Relaxed structures: AgBrCl

In AgBrCl, every Ag atom was replaced by Cu or Au. Each began in the structure of AgBrCl, and the atoms and the lattice relaxed within its symmetry.

AgBrCl (P21/m), relaxed in rVV10 (our DFT code):
{"group": "P2_1/m", "cell": {"a": 6.707, "b": 3.732, "c": 6.923, "beta": 114.63}, "sites": [["Ag", "2e", 0.2418, 0.75, 0.2476], ["Br", "2e", 0.4809, 0.75, 0.7546], ["Cl", "2e", 0.0128, 0.75, 0.7533]]}

AgBrCl (P21/m), relaxed in vdW-DF3-opt2 (Quantum ESPRESSO):
{"group": "P2_1/m", "cell": {"a": 6.664, "b": 3.672, "c": 6.92, "beta": 115.1}, "sites": [["Ag", "2e", 0.2414, 0.75, 0.2484], ["Br", "2e", 0.4843, 0.75, 0.7542], ["Cl", "2e", 0.011, 0.75, 0.7532]]}

AgBrCl (P21/m), relaxed in vdW-DF-cx (VASP):
{"group": "P2_1/m", "cell": {"a": 6.659, "b": 3.648, "c": 6.921, "beta": 115.9}, "sites": [["Ag", "2e", 0.2426, 0.75, 0.2473], ["Br", "2e", 0.4828, 0.75, 0.7535], ["Cl", "2e", 0.0096, 0.75, 0.7544]]}

AgBrCl (P21/m), relaxed in LDA (SIESTA) (doubtful: it relaxed to a cell whose proportions differ from the given one's by over 8%):
{"group": "P2_1/m", "cell": {"a": 6.265, "b": 3.635, "c": 6.586, "beta": 116.92}, "sites": [["Ag", "2e", 0.2484, 0.25, 0.2368], ["Br", "2e", 0.237, 0.75, 0.5139], ["Cl", "2e", 0.2547, 0.75, 0.9831]]}

CuBrCl (P21/m), spin-polarized, relaxed in r2SCAN+D3(BJ) (our DFT code) (doubtful):
{"group": "P2_1/m", "cell": {"a": 6.812, "b": 3.402, "c": 6.922, "beta": 118.75}, "sites": [["Br", "2e", 0.2449, 0.25, 0.4815], ["Cl", "2e", 0.2276, 0.75, 0.9742], ["Cu", "2e", 0.0051, 0.25, 0.7577]]}

CuBrCl (P21/m), spin-polarized, relaxed in HSE06+D3(BJ) (our DFT code) (doubtful):
{"group": "P2_1/m", "cell": {"a": 6.744, "b": 3.388, "c": 6.892, "beta": 119.14}, "sites": [["Br", "2e", 0.2464, 0.25, 0.4847], ["Cl", "2e", 0.2321, 0.75, 0.9781], ["Cu", "2e", 0.0075, 0.25, 0.757]]}

AuBrCl (P21/m), relaxed in vdW-DF3-opt2 (Quantum ESPRESSO):
{"group": "P2_1/m", "cell": {"a": 6.648, "b": 3.694, "c": 7.196, "beta": 114.14}, "sites": [["Au", "2e", 0.2315, 0.75, 0.2515], ["Br", "2e", 0.4896, 0.25, 0.2317], ["Cl", "2e", 0.0073, 0.75, 0.7336]]}

AuBrCl (P21/m), relaxed in vdW-DF-cx (VASP):
{"group": "P2_1/m", "cell": {"a": 6.647, "b": 3.675, "c": 7.288, "beta": 116.72}, "sites": [["Au", "2e", 0.2299, 0.75, 0.2512], ["Br", "2e", 0.4855, 0.25, 0.2293], ["Cl", "2e", 0.0051, 0.75, 0.7311]]}

AuBrCl (P21/m), relaxed in r2SCAN+D3(BJ) (our DFT code):
{"group": "P2_1/m", "cell": {"a": 6.709, "b": 3.669, "c": 7.26, "beta": 115.02}, "sites": [["Au", "2e", 0.2281, 0.75, 0.2508], ["Br", "2e", 0.4815, 0.25, 0.2294], ["Cl", "2e", 0.0059, 0.75, 0.7321]]}

AuBrCl (P21/m), relaxed in HSE06+D3(BJ) (our DFT code):
{"group": "P2_1/m", "cell": {"a": 6.574, "b": 3.623, "c": 7.113, "beta": 111.72}, "sites": [["Au", "2e", 0.2324, 0.75, 0.2515], ["Br", "2e", 0.4957, 0.25, 0.2366], ["Cl", "2e", 0.0119, 0.75, 0.7386]]}

CuBrCl (P21/m), held on the lattice of AgBrCl, spin-polarized, relaxed in rVV10 (our DFT code):
{"group": "P2_1/m", "cell": {"a": 6.707, "b": 3.732, "c": 6.923, "beta": 114.63}, "sites": [["Br", "2e", 0.49, 0.25, 0.2413], ["Cl", "2e", 0.0191, 0.25, 0.246], ["Cu", "2e", 0.2411, 0.75, 0.2447]]}

CuBrCl (P21/m), held on the lattice of AgBrCl, spin-polarized, relaxed in r2SCAN+D3(BJ) (our DFT code):
{"group": "P2_1/m", "cell": {"a": 6.718, "b": 3.653, "c": 6.952, "beta": 115.5}, "sites": [["Br", "2e", 0.4882, 0.25, 0.2453], ["Cl", "2e", 0.0188, 0.25, 0.2367], ["Cu", "2e", 0.24, 0.75, 0.238]]}

CuBrCl (P21/m), held on the lattice of AgBrCl, spin-polarized, relaxed in HSE06+D3(BJ) (our DFT code):
{"group": "P2_1/m", "cell": {"a": 6.585, "b": 3.608, "c": 6.9, "beta": 113.9}, "sites": [["Br", "2e", 0.4948, 0.25, 0.2484], ["Cl", "2e", 0.0173, 0.25, 0.2431], ["Cu", "2e", 0.2439, 0.75, 0.2475]]}

CuBrCl (P21/m), held on the lattice of AgBrCl, spin-polarized, relaxed in LDA (SIESTA) (doubtful):
{"group": "P2_1/m", "cell": {"a": 6.253, "b": 3.633, "c": 6.588, "beta": 116.89}, "sites": [["Br", "2e", 0.2513, 0.75, 0.5013], ["Cl", "2e", 0.2356, 0.75, 0.0085], ["Cu", "2e", 0.2426, 0.25, 0.2396]]}
